Relaxed structures: Ni2CuAl

Biaxial strain was applied to Ni2CuAl in the (001) plane. Positive strain is tensile. The atoms and the rest of the lattice relaxed, so that the only stress is the imposed one.

Ni2CuAl (I4/mmm), relaxed in rev-vdW-DF2 (VASP):
{"group": "I4/mmm", "cell": {"a": 3.739, "c": 6.554}, "sites": [["Al", "2b", 0, 0, 0.5], ["Cu", "2a", 0, 0, 0], ["Ni", "4d", 0, 0.5, 0.25]]}

Ni2CuAl (I4/mmm), relaxed in mBEEF (VASP):
{"group": "I4/mmm", "cell": {"a": 3.722, "c": 6.423}, "sites": [["Al", "2b", 0, 0, 0.5], ["Cu", "2a", 0, 0, 0], ["Ni", "4d", 0, 0.5, 0.25]]}

Ni2CuAl (I4/mmm), relaxed in LDA (CP2K):
{"group": "I4/mmm", "cell": {"a": 3.654, "c": 6.478}, "sites": [["Al", "2b", 0, 0, 0.5], ["Cu", "2a", 0, 0, 0], ["Ni", "4d", 0, 0.5, 0.25]]}

Ni2CuAl (I4/mmm), -1% biaxial strain in the (001) plane, relaxed in r2SCAN (our DFT code):
{"group": "I4/mmm", "cell": {"a": 3.696, "c": 6.554}, "sites": [["Al", "2b", 0, 0, 0.5], ["Cu", "2a", 0, 0, 0], ["Ni", "4d", 0, 0.5, 0.25]]}

Ni2CuAl (I4/mmm), -1% biaxial strain in the (001) plane, relaxed in PBEsol (our DFT code):
{"group": "Fmmm", "cell": {"a": 5.188, "b": 5.189, "c": 6.62}, "sites": [["Al", "4b", 0, 0, 0.5], ["Cu", "4a", 0, 0, 0], ["Ni", "8f", 0.25, 0.25, 0.25]]}

Ni2CuAl (I4/mmm), -1% biaxial strain in the (001) plane, relaxed in rev-vdW-DF2 (VASP):
{"group": "I4/mmm", "cell": {"a": 3.702, "c": 6.655}, "sites": [["Al", "2b", 0, 0, 0.5], ["Cu", "2a", 0, 0, 0], ["Ni", "4d", 0, 0.5, 0.25]]}

Ni2CuAl (I4/mmm), -1% biaxial strain in the (001) plane, relaxed in mBEEF (VASP):
{"group": "I4/mmm", "cell": {"a": 3.684, "c": 6.507}, "sites": [["Al", "2b", 0, 0, 0.5], ["Cu", "2a", 0, 0, 0], ["Ni", "4d", 0, 0.5, 0.25]]}

Ni2CuAl (I4/mmm), -1% biaxial strain in the (001) plane, relaxed in HSE06 (our DFT code):
{"group": "I4/mmm", "cell": {"a": 3.736, "c": 6.467}, "sites": [["Al", "2b", 0, 0, 0.5], ["Cu", "2a", 0, 0, 0], ["Ni", "4d", 0, 0.5, 0.25]]}

Ni2CuAl (I4/mmm), -1% biaxial strain in the (001) plane, relaxed in LDA (CP2K):
{"group": "I4/mmm", "cell": {"a": 3.617, "c": 6.579}, "sites": [["Al", "2b", 0, 0, 0.5], ["Cu", "2a", 0, 0, 0], ["Ni", "4d", 0, 0.5, 0.25]]}

Ni2CuAl (I4/mmm), -0.5% biaxial strain in the (001) plane, relaxed in r2SCAN (our DFT code):
{"group": "I4/mmm", "cell": {"a": 3.715, "c": 6.504}, "sites": [["Al", "2b", 0, 0, 0.5], ["Cu", "2a", 0, 0, 0], ["Ni", "4d", 0, 0.5, 0.25]]}

Ni2CuAl (I4/mmm), -0.5% biaxial strain in the (001) plane, relaxed in PBEsol (our DFT code):
{"group": "Fmmm", "cell": {"a": 5.214, "b": 5.215, "c": 6.57}, "sites": [["Al", "4b", 0, 0, 0.5], ["Cu", "4a", 0, 0, 0], ["Ni", "8f", 0.25, 0.25, 0.25]]}

Ni2CuAl (I4/mmm), -0.5% biaxial strain in the (001) plane, relaxed in rev-vdW-DF2 (VASP):
{"group": "I4/mmm", "cell": {"a": 3.721, "c": 6.604}, "sites": [["Al", "2b", 0, 0, 0.5], ["Cu", "2a", 0, 0, 0], ["Ni", "4d", 0, 0.5, 0.25]]}

Ni2CuAl (I4/mmm), -0.5% biaxial strain in the (001) plane, relaxed in mBEEF (VASP):
{"group": "I4/mmm", "cell": {"a": 3.703, "c": 6.463}, "sites": [["Al", "2b", 0, 0, 0.5], ["Cu", "2a", 0, 0, 0], ["Ni", "4d", 0, 0.5, 0.25]]}

Ni2CuAl (I4/mmm), -0.5% biaxial strain in the (001) plane, relaxed in HSE06 (our DFT code):
{"group": "I4/mmm", "cell": {"a": 3.755, "c": 6.42}, "sites": [["Al", "2b", 0, 0, 0.5], ["Cu", "2a", 0, 0, 0], ["Ni", "4d", 0, 0.5, 0.25]]}

Ni2CuAl (I4/mmm), -0.5% biaxial strain in the (001) plane, relaxed in LDA (CP2K):
{"group": "I4/mmm", "cell": {"a": 3.636, "c": 6.527}, "sites": [["Al", "2b", 0, 0, 0.5], ["Cu", "2a", 0, 0, 0], ["Ni", "4d", 0, 0.5, 0.25]]}

Ni2CuAl (I4/mmm), +0.5% biaxial strain in the (001) plane, relaxed in r2SCAN (our DFT code):
{"group": "I4/mmm", "cell": {"a": 3.752, "c": 6.407}, "sites": [["Al", "2b", 0, 0, 0.5], ["Cu", "2a", 0, 0, 0], ["Ni", "4d", 0, 0.5, 0.25]]}

Ni2CuAl (I4/mmm), +0.5% biaxial strain in the (001) plane, relaxed in PBEsol (our DFT code):
{"group": "Fmmm", "cell": {"a": 5.267, "b": 5.268, "c": 6.471}, "sites": [["Al", "4b", 0, 0, 0.5], ["Cu", "4a", 0, 0, 0], ["Ni", "8f", 0.25, 0.25, 0.25]]}

Ni2CuAl (I4/mmm), +0.5% biaxial strain in the (001) plane, relaxed in rev-vdW-DF2 (VASP):
{"group": "I4/mmm", "cell": {"a": 3.758, "c": 6.506}, "sites": [["Al", "2b", 0, 0, 0.5], ["Cu", "2a", 0, 0, 0], ["Ni", "4d", 0, 0.5, 0.25]]}

Ni2CuAl (I4/mmm), +0.5% biaxial strain in the (001) plane, relaxed in mBEEF (VASP):
{"group": "I4/mmm", "cell": {"a": 3.74, "c": 6.383}, "sites": [["Al", "2b", 0, 0, 0.5], ["Cu", "2a", 0, 0, 0], ["Ni", "4d", 0, 0.5, 0.25]]}

Ni2CuAl (I4/mmm), +0.5% biaxial strain in the (001) plane, relaxed in HSE06 (our DFT code):
{"group": "I4/mmm", "cell": {"a": 3.792, "c": 6.327}, "sites": [["Al", "2b", 0, 0, 0.5], ["Cu", "2a", 0, 0, 0], ["Ni", "4d", 0, 0.5, 0.25]]}

Ni2CuAl (I4/mmm), +0.5% biaxial strain in the (001) plane, relaxed in LDA (CP2K):
{"group": "I4/mmm", "cell": {"a": 3.672, "c": 6.427}, "sites": [["Al", "2b", 0, 0, 0.5], ["Cu", "2a", 0, 0, 0], ["Ni", "4d", 0, 0.5, 0.25]]}

Ni2CuAl (I4/mmm), +1% biaxial strain in the (001) plane, relaxed in r2SCAN (our DFT code):
{"group": "I4/mmm", "cell": {"a": 3.771, "c": 6.355}, "sites": [["Al", "2b", 0, 0, 0.5], ["Cu", "2a", 0, 0, 0], ["Ni", "4d", 0, 0.5, 0.25]]}

Ni2CuAl (I4/mmm), +1% biaxial strain in the (001) plane, relaxed in PBEsol (our DFT code):
{"group": "Fmmm", "cell": {"a": 5.293, "b": 5.294, "c": 6.424}, "sites": [["Al", "4b", 0, 0, 0.5], ["Cu", "4a", 0, 0, 0], ["Ni", "8f", 0.25, 0.25, 0.25]]}

Ni2CuAl (I4/mmm), +1% biaxial strain in the (001) plane, relaxed in rev-vdW-DF2 (VASP):
{"group": "I4/mmm", "cell": {"a": 3.777, "c": 6.459}, "sites": [["Al", "2b", 0, 0, 0.5], ["Cu", "2a", 0, 0, 0], ["Ni", "4d", 0, 0.5, 0.25]]}

Ni2CuAl (I4/mmm), +1% biaxial strain in the (001) plane, relaxed in mBEEF (VASP):
{"group": "I4/mmm", "cell": {"a": 3.759, "c": 6.339}, "sites": [["Al", "2b", 0, 0, 0.5], ["Cu", "2a", 0, 0, 0], ["Ni", "4d", 0, 0.5, 0.25]]}

Ni2CuAl (I4/mmm), +1% biaxial strain in the (001) plane, relaxed in HSE06 (our DFT code):
{"group": "I4/mmm", "cell": {"a": 3.811, "c": 6.28}, "sites": [["Al", "2b", 0, 0, 0.5], ["Cu", "2a", 0, 0, 0], ["Ni", "4d", 0, 0.5, 0.25]]}

Ni2CuAl (I4/mmm), +1% biaxial strain in the (001) plane, relaxed in LDA (CP2K):
{"group": "I4/mmm", "cell": {"a": 3.69, "c": 6.379}, "sites": [["Al", "2b", 0, 0, 0.5], ["Cu", "2a", 0, 0, 0], ["Ni", "4d", 0, 0.5, 0.25]]}

Ni2CuAl (I4/mmm), +1% biaxial strain in the (001) plane, other dimensions held, relaxed in r2SCAN (our DFT code):
{"group": "I4/mmm", "cell": {"a": 3.771, "c": 6.456}, "sites": [["Al", "2b", 0, 0, 0.5], ["Cu", "2a", 0, 0, 0], ["Ni", "4d", 0, 0.5, 0.25]]}

Ni2CuAl (I4/mmm), +1% biaxial strain in the (001) plane, other dimensions held, relaxed in PBEsol (our DFT code):
{"group": "Fmmm", "cell": {"a": 5.293, "b": 5.294, "c": 6.519}, "sites": [["Al", "4b", 0, 0, 0.5], ["Cu", "4a", 0, 0, 0], ["Ni", "8f", 0.25, 0.25, 0.25]]}

Ni2CuAl (I4/mmm), +1% biaxial strain in the (001) plane, other dimensions held, relaxed in rev-vdW-DF2 (VASP):
{"group": "I4/mmm", "cell": {"a": 3.777, "c": 6.554}, "sites": [["Al", "2b", 0, 0, 0.5], ["Cu", "2a", 0, 0, 0], ["Ni", "4d", 0, 0.5, 0.25]]}

Ni2CuAl (I4/mmm), +1% biaxial strain in the (001) plane, other dimensions held, relaxed in mBEEF (VASP):
{"group": "I4/mmm", "cell": {"a": 3.759, "c": 6.423}, "sites": [["Al", "2b", 0, 0, 0.5], ["Cu", "2a", 0, 0, 0], ["Ni", "4d", 0, 0.5, 0.25]]}

Ni2CuAl (I4/mmm), +1% biaxial strain in the (001) plane, other dimensions held, relaxed in HSE06 (our DFT code):
{"group": "I4/mmm", "cell": {"a": 3.811, "c": 6.373}, "sites": [["Al", "2b", 0, 0, 0.5], ["Cu", "2a", 0, 0, 0], ["Ni", "4d", 0, 0.5, 0.25]]}

Ni2CuAl (I4/mmm), +1% biaxial strain in the (001) plane, other dimensions held, relaxed in LDA (CP2K):
{"group": "I4/mmm", "cell": {"a": 3.69, "c": 6.478}, "sites": [["Al", "2b", 0, 0, 0.5], ["Cu", "2a", 0, 0, 0], ["Ni", "4d", 0, 0.5, 0.25]]}
